Relaxed structures: Ti2V2C3N

Films of Ti2V2C3N with (11-20) faces were cut to different thicknesses. Each has the bulk's composition, and bare surfaces. Indices refer to the conventional cell of the ordered crystal (R-3m). The in-plane lattice was held at the bulk's, and all atoms relaxed.

The (11-20) surface of Ti2V2C3N (R-3m), 4.4 Å film, relaxed in r2SCAN:
24
Lattice="9.861 0.0002 0 -0.9003 5.0812 0 0 0 15.9589" pbc="T T F"
C 2.323 1.351 6.443
C 6.637 3.731 6.443
C 4.931 0 6.467
N -0.45 2.541 6.53
Ti 8.507 0.676 6.597
Ti 0.454 4.405 6.597
V 5.783 1.883 6.702
V 3.177 3.199 6.702
N 0 0 7.979
V 3.567 0.668 7.979
C 7.135 1.226 7.979
Ti 0.911 1.918 7.979
C 4.48 2.541 7.979
Ti 8.05 3.164 7.979
C 1.826 3.855 7.979
V 5.393 4.413 7.979
V 5.783 1.883 9.257
V 3.177 3.199 9.257
Ti 8.507 0.676 9.361
N -0.45 2.541 9.429
Ti 0.454 4.405 9.361
C 4.931 0 9.492
C 2.323 1.351 9.516
C 6.637 3.731 9.516

The (11-20) surface of Ti2V2C3N (R-3m), 4.4 Å film, relaxed in PBEsol:
24
Lattice="9.7946 0.0007 0 -0.894 5.0455 0 0 0 15.9589" pbc="T T F"
C 2.313 1.34 6.448
C 6.588 3.706 6.448
C 4.897 0 6.474
N -0.447 2.523 6.532
Ti 8.452 0.682 6.605
Ti 0.448 4.364 6.605
V 5.741 1.879 6.697
V 3.16 3.167 6.697
N 0 0 7.979
V 3.551 0.654 7.979
C 7.077 1.23 7.979
Ti 0.908 1.895 7.979
C 4.45 2.523 7.979
Ti 7.993 3.151 7.979
C 1.824 3.816 7.979
V 5.35 4.393 7.979
V 5.741 1.879 9.262
V 3.16 3.167 9.262
Ti 8.452 0.682 9.354
N -0.447 2.523 9.427
Ti 0.448 4.364 9.354
C 4.897 0 9.484
C 2.313 1.34 9.511
C 6.588 3.706 9.511

The (11-20) surface of Ti2V2C3N (R-3m), 5.9 Å film, relaxed in r2SCAN:
32
Lattice="9.861 0.0002 0 -0.9003 5.0812 0 0 0 17.4383" pbc="T T F"
C 4.931 0 6.518
C 2.313 1.359 6.462
N -0.45 2.541 6.523
C 6.648 3.722 6.462
Ti 8.507 0.681 6.588
Ti 0.454 4.4 6.588
V 5.794 1.906 6.745
V 3.167 3.175 6.745
N 0 0 7.877
V 3.587 0.64 7.859
C 7.138 1.257 7.937
Ti 0.923 1.906 7.899
Ti 8.038 3.175 7.899
C 1.823 3.825 7.937
V 5.374 4.442 7.859
C 4.48 2.541 7.978
C 4.931 0 9.461
Ti 8.488 0.635 9.54
C 2.273 1.284 9.501
C 6.688 3.797 9.501
Ti 0.473 4.447 9.54
V 5.824 1.901 9.579
N -0.45 2.541 9.561
V 3.137 3.18 9.579
V 3.617 0.635 10.693
V 5.343 4.447 10.693
N 0 0 10.916
Ti 0.904 1.86 10.85
C 4.48 2.541 10.92
Ti 8.057 3.222 10.85
C 7.098 1.182 10.976
C 1.863 3.9 10.976

The (11-20) surface of Ti2V2C3N (R-3m), 5.9 Å film, relaxed in PBEsol:
32
Lattice="9.7946 0.0007 0 -0.894 5.0455 0 0 0 17.4383" pbc="T T F"
C 4.897 0 6.521
C 2.305 1.354 6.468
N -0.447 2.523 6.52
C 6.596 3.693 6.468
Ti 8.454 0.68 6.602
Ti 0.447 4.366 6.602
V 5.752 1.893 6.752
V 3.148 3.154 6.752
N 0 0 7.898
V 3.56 0.637 7.886
Ti 0.909 1.892 7.918
Ti 7.991 3.154 7.918
V 5.34 4.409 7.886
C 7.086 1.25 7.954
C 4.45 2.523 8
C 1.815 3.797 7.954
C 4.897 0 9.438
Ti 8.438 0.631 9.52
C 2.262 1.274 9.484
N -0.447 2.523 9.54
C 6.639 3.772 9.484
Ti 0.462 4.415 9.52
V 5.787 1.886 9.552
V 3.113 3.16 9.552
V 3.595 0.631 10.686
V 5.305 4.415 10.686
Ti 0.894 1.843 10.836
Ti 8.007 3.203 10.836
N 0 0 10.918
C 4.45 2.523 10.917
C 7.043 1.17 10.97
C 1.858 3.877 10.97

The (11-20) surface of Ti2V2C3N (R-3m), 7.4 Å film, relaxed in r2SCAN:
40
Lattice="9.861 0.0002 0 -0.9003 5.0812 0 0 0 18.9177" pbc="T T F"
C 4.931 0 6.487
C 2.312 1.336 6.469
N -0.45 2.541 6.532
C 6.649 3.745 6.469
Ti 8.488 0.653 6.587
Ti 0.473 4.429 6.587
V 5.772 1.866 6.734
V 3.189 3.215 6.734
N 0 0 7.898
V 3.567 0.669 7.903
C 7.123 1.241 7.942
Ti 0.914 1.924 7.902
Ti 8.046 3.157 7.902
C 1.837 3.841 7.942
V 5.394 4.412 7.903
C 4.48 2.541 7.974
C 4.931 0 9.459
Ti 8.476 0.616 9.459
C 2.276 1.284 9.459
V 5.786 1.872 9.459
N -0.45 2.541 9.459
V 3.174 3.209 9.459
C 6.684 3.798 9.459
Ti 0.484 4.465 9.459
C 4.48 2.541 10.944
N 0 0 11.019
V 3.567 0.669 11.014
C 7.123 1.241 10.976
Ti 0.914 1.924 11.016
Ti 8.046 3.157 11.016
C 1.837 3.841 10.976
V 5.394 4.412 11.014
V 5.772 1.866 12.184
V 3.189 3.215 12.184
Ti 8.488 0.653 12.331
Ti 0.473 4.429 12.331
C 4.931 0 12.431
C 2.312 1.336 12.449
N -0.45 2.541 12.385
C 6.649 3.745 12.449

The (11-20) surface of Ti2V2C3N (R-3m), 7.4 Å film, relaxed in PBEsol:
40
Lattice="9.7946 0.0007 0 -0.894 5.0455 0 0 0 18.9177" pbc="T T F"
C 4.897 0 6.498
C 2.309 1.335 6.479
N -0.447 2.523 6.537
C 6.591 3.711 6.479
Ti 8.435 0.658 6.607
Ti 0.466 4.389 6.607
V 5.733 1.866 6.75
V 3.167 3.18 6.75
N 0 0 7.912
V 3.551 0.653 7.933
Ti 0.908 1.905 7.919
Ti 7.993 3.141 7.919
V 5.35 4.393 7.933
C 7.076 1.238 7.961
C 4.45 2.523 8.001
C 1.825 3.808 7.961
C 4.897 0 9.459
Ti 8.432 0.619 9.459
C 2.272 1.273 9.459
V 5.758 1.872 9.459
N -0.447 2.523 9.459
V 3.143 3.174 9.459
C 6.629 3.773 9.459
Ti 0.468 4.427 9.459
C 4.45 2.523 10.917
N 0 0 11.006
V 3.551 0.653 10.985
C 7.076 1.238 10.956
Ti 0.908 1.905 10.999
Ti 7.993 3.141 10.999
C 1.825 3.808 10.956
V 5.35 4.393 10.985
V 5.733 1.866 12.168
V 3.167 3.18 12.168
Ti 8.435 0.658 12.31
Ti 0.466 4.389 12.31
C 4.897 0 12.42
C 2.309 1.335 12.438
N -0.447 2.523 12.38
C 6.591 3.711 12.438
